Crystal record: CaPbSn2S4 (Imma)

This crystal was derived from CaPbSn2Te4 (P2/m) by rearranging the Sn and Pb atoms into a pattern of space group Imma, then replacing Te by S.

Method
r2SCAN: meta-GGA DFT (VASP), gave the structure
HSE06: hybrid DFT (VASP), at the r2SCAN geometry
PBEsol: plane-wave DFT (VASP), relaxed for itself

Computing times, on virtual CPUs of a shared Intel Xeon server
Method | k-points | One run
r2SCAN (VASP) | 4×4×4 | not given
r2SCAN (GPAW) | 4×4×4 | 24 min on 8 CPUs
PBEsol (VASP) | 4×4×4 | not given
HSE06 (VASP) | 2×2×2 | not given
One run is the wall time to compute the 16-atom cell from scratch, at fixed geometry with those k-points, plus any analysis of its bands, orbitals and charges, which differs between methods.

Spin-orbit coupling is left out of the properties listed below, though the crystal holds Pb. The formation energy's elemental references include the S8 molecule.

Structure
data_CaPbSn2S4
_symmetry_space_group_name_H-M 'Imma'
_symmetry_Int_Tables_number 74
_cell_length_a 8.254
_cell_length_b 8.287
_cell_length_c 11.695
_cell_angle_alpha 90
_cell_angle_beta 90
_cell_angle_gamma 90
loop_
_atom_site_label
_atom_site_fract_x
_atom_site_fract_y
_atom_site_fract_z
Ca1 0.25 0.25 0.75
Sn1 0 0 0.5
Pb1 0 0 0
Sn2 0.25 0.25 0.25
S1 0.244 0.25 0.5037
S2 0 0.0067 0.7468

Ca has 6 S at 2.88 to 2.89 Å; Sn has 6 S at 2.89 to 2.97 Å; Pb has 6 S at 2.96 Å.

Properties
Property | Method and value
Band gap (eV) | r2SCAN gives 0.28, HSE06 gives 0.47, PBEsol gives 0.00
Formation energy (eV/atom) | r2SCAN gives −0.954, PBEsol gives −0.890
Volume per atom (Å³) | r2SCAN gives 25.00, PBEsol gives 24.14

The r2SCAN gap is so narrow that the bands may be crossed or inverted.

Stability
At 0 K, the machine-learned potential MACE-MPA-0 finds no imaginary vibration at the zone centre.